Relaxed structures: Sc2NiZn3

In Sc2NiZn3, every Ni atom was replaced by Cu or Rh. Each began in the structure of Sc2NiZn3, and the atoms and the lattice relaxed within its symmetry.

Sc2NiZn3 (R-3m), relaxed in LDA (GPAW):
{"group": "R-3m", "cell": {"a": 4.989, "c": 12.273}, "sites": [["Ni", "3a", 0, 0, 0], ["Sc", "6c", 0, 0, 0.3738], ["Zn", "9d", 0, 0.5, 0.5]]}

Sc2CuZn3 (R-3m), relaxed in PBEsol (our DFT code):
{"group": "R-3m", "cell": {"a": 5.115, "c": 12.497}, "sites": [["Cu", "3a", 0, 0, 0], ["Sc", "6c", 0, 0, 0.3748], ["Zn", "9d", 0, 0.5, 0.5]]}

Sc2RhZn3 (R-3m), relaxed in PBEsol (our DFT code):
{"group": "R-3m", "cell": {"a": 5.072, "c": 12.849}, "sites": [["Rh", "3a", 0, 0, 0], ["Sc", "6c", 0, 0, 0.3747], ["Zn", "9d", 0, 0.5, 0.5]]}

Sc2RhZn3 (R-3m), relaxed in LDA (GPAW):
{"group": "R-3m", "cell": {"a": 5.005, "c": 12.711}, "sites": [["Rh", "3a", 0, 0, 0], ["Sc", "6c", 0, 0, 0.3749], ["Zn", "9d", 0, 0.5, 0.5]]}
